Computed properties of Zr2Si3C3Sn2 (R3m)

Zr2Si3C3Sn2 was built from Ge2Si3C3Sn2 (R3m; itself made from SiC by substitution) by replacing Ge by Pb, then replacing Pb by Ti, then replacing Ti by Zr.

Method
We optimised the atoms and lattice with plane-wave LDA, keeping the symmetry. For comparison we relaxed it with the machine-learned potential PET-OMat-S.

Computing times, on virtual CPUs of a shared Intel Xeon (Granite Rapids) server
Method | k-points | One run
LDA | 11×11×11 | 4.8 min on 1 CPU
PET-OMat-S | n/a | under 1 s on 1 CPU
One run is the wall time to compute the 10-atom cell from scratch, at fixed geometry with those k-points, plus any analysis of its bands, orbitals and charges, which differs between methods.

A machine-learned potential finds that this structure, once disturbed, distorts and gains at least 186 meV per atom. The density of states is a broadened average over interpolated bands, and can be 20% or more from the value at the Fermi level itself. The formation energy's elemental references include diamond-cubic C.

Structure
The crystal is trigonal (R3m). Its primitive cell in extended XYZ format, in Å:
10
Lattice="-3.1713 0 0 1.5857 -2.7464 0 1.5857 0.9155 18.243" pbc="T T T"
C -1.586 -0.915 2.721
C 1.586 -0.915 15.416
C 0 -1.831 17.845
Si 0 0 3.345
Si 1.586 -0.915 13.559
Si 0 -1.831 16.026
Zr 0 0 6.15
Zr 0 -1.831 11.526
Sn -1.586 -0.915 0.547
Sn 0 -1.831 8.64

Stability
At 0 K, PET-OMat-S finds it unstable, with imaginary vibration at the zone centre (down to 57i cm⁻¹). In LDA it is unstable against its elements.

Properties
Formation energy (eV/atom): LDA gives 0.210, PET-OMat-S gives 0.223
Volume per atom (Å³): LDA gives 15.89, PET-OMat-S gives 16.71
Density of states at E_F (states/eV per atom): LDA gives 0.29

It has no band gap in LDA, and the states at the Fermi level are mainly Zr d.